Relaxed structures: Ti4RuCu3

In Ti4RuCu3, every Ru atom was replaced by Co, Ni or Pt. Each began in the structure of Ti4RuCu3, and the atoms and the lattice relaxed within its symmetry.

Ti4RuCu3 (Pmm2), relaxed in PBEsol (VASP):
{"group": "Pmm2", "cell": {"a": 3.087, "b": 6.191, "c": 5.858}, "sites": [["Cu", "1a", 0, 0, 0.8844], ["Cu", "2h", 0.5, 0.2339, 0.1178], ["Ru", "1b", 0, 0.5, 0.8764], ["Ti", "1a", 0, 0, 0.3629], ["Ti", "1b", 0, 0.5, 0.3463], ["Ti", "2h", 0.5, 0.2571, 0.6472]]}

Ti4CoCu3 (Pmm2), relaxed in r2SCAN (VASP):
{"group": "Pmm2", "cell": {"a": 3.041, "b": 6.175, "c": 5.92}, "sites": [["Co", "1b", 0, 0.5, 0.8677], ["Cu", "1a", 0, 0, 0.8944], ["Cu", "2h", 0.5, 0.2524, 0.1087], ["Ti", "1a", 0, 0, 0.3596], ["Ti", "1b", 0, 0.5, 0.3512], ["Ti", "2h", 0.5, 0.2607, 0.6548]]}

Ti4CoCu3 (Pmm2), relaxed in PBEsol (VASP):
{"group": "Pmm2", "cell": {"a": 3.023, "b": 6.119, "c": 5.866}, "sites": [["Co", "1b", 0, 0.5, 0.8658], ["Cu", "1a", 0, 0, 0.893], ["Cu", "2h", 0.5, 0.2523, 0.1097], ["Ti", "1a", 0, 0, 0.3615], ["Ti", "1b", 0, 0.5, 0.3526], ["Ti", "2h", 0.5, 0.2606, 0.6539]]}

Ti4NiCu3 (Pmm2), relaxed in PBEsol (VASP):
{"group": "Pmm2", "cell": {"a": 3.054, "b": 6.119, "c": 5.833}, "sites": [["Cu", "1a", 0, 0, 0.8906], ["Cu", "2h", 0.5, 0.2498, 0.1094], ["Ni", "1b", 0, 0.5, 0.8784], ["Ti", "1a", 0, 0, 0.36], ["Ti", "1b", 0, 0.5, 0.3512], ["Ti", "2h", 0.5, 0.2571, 0.6505]]}

Ti4PtCu3 (Pmm2), relaxed in PBEsol (VASP):
{"group": "Pmm2", "cell": {"a": 3.126, "b": 6.208, "c": 5.87}, "sites": [["Cu", "1a", 0, 0, 0.8861], ["Cu", "2h", 0.5, 0.2336, 0.1181], ["Pt", "1b", 0, 0.5, 0.8824], ["Ti", "1a", 0, 0, 0.3594], ["Ti", "1b", 0, 0.5, 0.3501], ["Ti", "2h", 0.5, 0.2492, 0.6429]]}
